Relaxed structures: GaAlO3

The amount of Pb in GaAlO3 was varied, by putting it in place of one Ga atom in cells of 30 and 20 atoms. In each cell the atoms and the lattice relaxed.

Pb substituting for Ga in GaAlO3 (C2/m), 16.7% Pb, spin-polarized, relaxed in PBE (VASP):
30
Lattice="-1.4605 -3.0182 5.7261 -4.6941 -1.5298 -5.6977 6.1624 -4.5588 -0.0541" pbc="T T T"
O 1.115 -4.564 -4.249
Al -3.121 -3.033 -3.927
O -1.329 -3.103 -3.353
O 2.792 -6.058 -2.523
O -3.356 -4.594 -2.537
Al -1.481 -4.588 -1.943
Al -1.548 -1.432 -1.777
O 0.363 -7.603 -1.487
O 0.37 -4.571 -1.514
Ga 1.423 -6.087 -1.169
Ga 1.377 -3.022 -1.209
Ga -4.698 -4.538 -1.144
O -1.865 -3.047 -0.974
O -1.811 -6.06 -0.716
O 4.29 -4.552 -0.611
O 1.762 -3.046 0.631
O 1.899 -6.116 0.665
O -4.246 -4.495 0.693
Ga -1.408 -6.119 1.097
Pb -1.474 -3.046 1.132
Ga 4.763 -4.523 1.178
O -0.247 -4.754 1.511
O -0.232 -1.345 1.551
Al 1.466 -7.584 1.842
Al 1.548 -4.579 1.795
O 3.359 -4.548 2.465
O 3.201 -7.55 2.693
O 1.333 -6.034 3.243
Al 3.155 -6.075 3.952
O -1.121 -4.497 4.245

Pb substituting for Ga in GaAlO3 (C2/m), 25% Pb, spin-polarized, relaxed in PBE (VASP):
20
Lattice="0.0007 -6.1113 0.0287 6.1935 1.5273 -0.0732 -1.4945 3.0284 5.7967" pbc="T T T"
O 1.94 -3.094 0.683
O 1.791 0.037 0.661
Ga 4.767 -1.519 1.134
Pb 4.696 1.504 1.084
O -0.215 -1.689 1.538
O -0.295 -4.441 1.604
Al 1.583 -1.533 1.811
Al 1.485 -4.566 1.893
O 3.372 -1.463 2.405
O 3.205 1.512 2.701
O 1.294 -0.022 3.238
O 1.339 -3.074 3.291
Al 3.169 0 3.88
Al 3.162 2.958 3.94
O 5.062 -0.009 4.235
O 5.068 3.014 4.247
Ga -0.078 -3.07 4.609
Ga -0.043 -0.034 4.641
O 2.841 -1.554 4.805
O 2.854 1.489 5.122
